Relaxed structures: MoSeTe

In MoSeTe, every Mo atom was replaced by Zr or W. Each began in the structure of MoSeTe, and the atoms and the lattice relaxed within its symmetry.

ZrSeTe (P-6m2), relaxed in rev-vdW-DF2 (Quantum ESPRESSO):
{"group": "P-6m2", "cell": {"a": 3.785, "c": 13.455}, "sites": [["Se", "2g", 0, 0, 0.3768], ["Te", "2h", "1/3", "2/3", 0.1415], ["Zr", "1a", 0, 0, 0], ["Zr", "1d", "1/3", "2/3", 0.5]]}

ZrSeTe (P-6m2), held on the lattice of MoSeTe, relaxed in rev-vdW-DF2 (Quantum ESPRESSO):
{"group": "P-6m2", "cell": {"a": 3.424, "c": 13.594}, "sites": [["Se", "2g", 0, 0, 0.3707], ["Te", "2h", "1/3", "2/3", 0.1562], ["Zr", "1a", 0, 0, 0], ["Zr", "1d", "1/3", "2/3", 0.5]]}
